Computed properties of NbWMoSi6 (Fmm2)

The starting structure is that of WSi2 (I4/mmm), with 1/3 of the W replaced by Mo and 1/3 of the W replaced by Nb in one ordered arrangement.

Method
Structure relaxed by PBEsol in the program VASP. Relaxed separately: the machine-learned potential PET-MAD-S 1.6.

Computing times, on virtual CPUs of a shared server
Method | k-points | One run
PBEsol (VASP) | 8×8×8 | 3.4 min on 1 CPU
PET-MAD-S 1.6 | n/a | under 1 s on 1 CPU
One run is the wall time to compute the 9-atom cell from scratch, at fixed geometry with those k-points, plus any analysis of its bands, orbitals and charges, which differs between methods.

The density of states is a broadened average over interpolated bands, and can be 20% or more from the value at the Fermi level itself.

Structure
The crystal is orthorhombic (Fmm2). Its primitive cell in POSCAR format:
NbWMoSi6
1.0
4.5719 0 0
2.3065 3.9475 0
1.1327 -1.9738 6.8258
Si Nb Mo W
6 1 1 1
Direct
0.6664 0.6652 0.9988
0.3348 0.3336 0.9988
0.3317 0.0003 0.6686
0.9997 0.6683 0.6686
0.9997 0.3323 0.3327
0.6677 0.0003 0.3327
0.3333 0.6667 0.3333
0.001 0.999 0.998
0.6657 0.3343 0.6686

Properties
Method | Formation energy (eV/atom) | Volume per atom (Å³) | Bulk modulus (GPa) | Density of states at E_F (states/eV per atom)
PBEsol | −0.538 | 13.69 | n/a | 0.29
PET-MAD-S 1.6 | −0.397 | 13.67 | 180 | n/a

It has no band gap in PBEsol, and the states at the Fermi level are mainly Nb d, Mo d and W d.

Stability
At 0 K, PET-MAD-S 1.6 finds no imaginary vibration in a supercell of 72 atoms.